Relaxed structures: Ti3Ru2Au

Films of Ti3Ru2Au were cut with (110) or (101) faces. Each has the bulk's composition, and bare surfaces. Indices refer to the conventional cell of the ordered crystal (P4/mmm). The in-plane lattice was held at the bulk's, and all atoms relaxed.

Ti3Ru2Au (P4/mmm), relaxed in PBEsol (Quantum ESPRESSO):
{"group": "P4/mmm", "cell": {"a": 3.031, "c": 9.8}, "sites": [["Au", "1d", 0.5, 0.5, 0.5], ["Ru", "2h", 0.5, 0.5, 0.1572], ["Ti", "1a", 0, 0, 0], ["Ti", "2g", 0, 0, 0.312]]}

The (110) surface of Ti3Ru2Au (P4/mmm), 8.6 Å film, relaxed in r2SCAN (VASP):
24
Lattice="9.8517 0 0 0 4.3249 0 0 0 19.4251" pbc="T T F"
Ti 0 2.162 6.391
Ti 2.986 2.162 6.444
Ti 6.866 2.162 6.444
Ru 1.596 0 6.609
Au 4.926 0 6.587
Ru 8.256 0 6.609
Ti 0 0 8.593
Ti 3.052 0 8.6
Ti 6.8 0 8.6
Ru 1.545 2.162 8.626
Ru 8.306 2.162 8.626
Au 4.926 2.162 8.667
Ru 1.545 0 10.799
Au 4.926 0 10.758
Ru 8.306 0 10.799
Ti 0 2.162 10.832
Ti 3.052 2.162 10.825
Ti 6.8 2.162 10.825
Ru 1.596 2.162 12.816
Au 4.926 2.162 12.839
Ru 8.256 2.162 12.816
Ti 0 0 13.035
Ti 2.986 0 12.981
Ti 6.866 0 12.981

The (110) surface of Ti3Ru2Au (P4/mmm), 8.6 Å film, relaxed in PBEsol (Quantum ESPRESSO):
24
Lattice="9.8 0 0 0 4.286 0 0 0 19.4251" pbc="T T F"
Ti 0 2.143 6.448
Ti 2.969 2.143 6.485
Ti 6.831 2.143 6.485
Ru 1.579 0 6.621
Au 4.9 0 6.626
Ru 8.221 0 6.621
Ti 0 0 8.607
Ti 3.035 0 8.614
Ti 6.765 0 8.614
Ru 1.536 2.143 8.635
Ru 8.264 2.143 8.635
Au 4.9 2.143 8.68
Au 4.9 0 10.745
Ru 1.536 0 10.79
Ru 8.264 0 10.79
Ti 0 2.143 10.818
Ti 3.035 2.143 10.811
Ti 6.765 2.143 10.811
Ru 1.579 2.143 12.804
Au 4.9 2.143 12.799
Ru 8.221 2.143 12.804
Ti 2.969 0 12.941
Ti 6.831 0 12.941
Ti 0 0 12.977

The (101) surface of Ti3Ru2Au (P4/mmm), 11.6 Å film, relaxed in r2SCAN (VASP):
24
Lattice="10.3154 0 0 0 3.0582 0 0 0 23.6654" pbc="T T F"
Ru 1.114 1.529 6.728
Ti 6.428 0 6.899
Au 4.148 1.529 7.24
Ti 9.551 0 7.463
Ti 2.078 0 8.326
Ru 7.59 1.529 8.457
Ti 5.481 0 9.373
Ru 0.184 1.529 9.45
Ti 8.525 0 10.384
Au 3.145 1.529 10.364
Ru 6.613 1.529 11.337
Ti 1.075 0 11.476
Ti 4.739 0 12.19
Ru 9.517 1.529 12.328
Ti 7.604 0 13.281
Au 2.668 1.529 13.302
Ru 5.63 1.529 14.215
Ti 0.332 0 14.292
Ru 8.539 1.529 15.209
Ti 3.735 0 15.34
Ti 6.578 0 16.202
Au 1.666 1.529 16.426
Ti 9.701 0 16.766
Ru 4.7 1.529 16.938

The (101) surface of Ti3Ru2Au (P4/mmm), 11.6 Å film, relaxed in PBEsol (Quantum ESPRESSO):
24
Lattice="10.2579 0 0 0 3.0307 0 0 0 23.6654" pbc="T T F"
Ru 1.124 1.515 6.77
Ti 6.407 0 6.922
Au 4.132 1.515 7.305
Ti 9.503 0 7.49
Ti 2.066 0 8.362
Ru 7.541 1.515 8.481
Ti 5.456 0 9.397
Ru 0.172 1.515 9.462
Ti 8.475 0 10.394
Au 3.139 1.515 10.386
Ru 6.576 1.515 11.34
Ti 1.062 0 11.472
Ti 4.719 0 12.194
Ru 9.463 1.515 12.326
Ti 7.564 0 13.271
Au 2.642 1.515 13.279
Ru 5.609 1.515 14.204
Ti 0.326 0 14.269
Ru 8.499 1.515 15.185
Ti 3.716 0 15.303
Ti 6.537 0 16.176
Au 1.65 1.515 16.361
Ti 9.632 0 16.744
Ru 4.658 1.515 16.895
